Ba3Pt4Sn4 (I-43m)

The starting structure is a calculated one from the Alexandria database (agm002243305).

Structure relaxed by PBEsol in a DFT program. Relaxed separately: the machine-learned potential PET-OMAD-S, r2SCAN and the hybrid HSE06.

Computing times, on virtual CPUs of a shared AMD EPYC server
Method | k-points | One run
PBEsol | 5×5×5 | 58 s on 1 CPU
r2SCAN | 5×5×5 | 32 s on 1 CPU
HSE06 | 5×5×5 | 70 s on 8 CPUs
HISS | 5×5×5 | 70 s on 8 CPUs
PET-OMAD-S | n/a | under 1 s on 1 CPU
One run is the wall time to compute the 11-atom cell from scratch, at fixed geometry with those k-points, plus any analysis of its bands, orbitals and charges, which differs between methods.

HSE06 tends to make a metal's bands too wide and its moments too large, so a GGA is often nearer to measurement. The density of states is a broadened average over interpolated bands, and can be 20% or more from the value at the Fermi level itself.

Cubic, I-43m (No. 217), with a = 8.378 Å
Sn 8c (0.354, 0.354, 0.354)
Ba 6b (0, 0, 1/2)
Pt 8c (0.175, 0.175, 0.175)

Property | Method and value
Formation energy (eV/atom) | PBEsol gives −0.751, PET-OMAD-S gives −0.739, r2SCAN gives −0.825, HSE06 gives −0.845
Bulk modulus (GPa) | PBEsol gives 76, PET-OMAD-S gives 69, r2SCAN gives 74, HSE06 gives 73
Density of states within 0.4 eV of E_F (states/eV per atom) | PBEsol gives 0.62, r2SCAN gives 0.59, HSE06 gives 0.53
Shear modulus (GPa) | PBEsol gives 13, PET-OMAD-S gives 22, r2SCAN gives 14, HSE06 gives 10

At 0 K, PBEsol finds no imaginary vibration at the zone centre.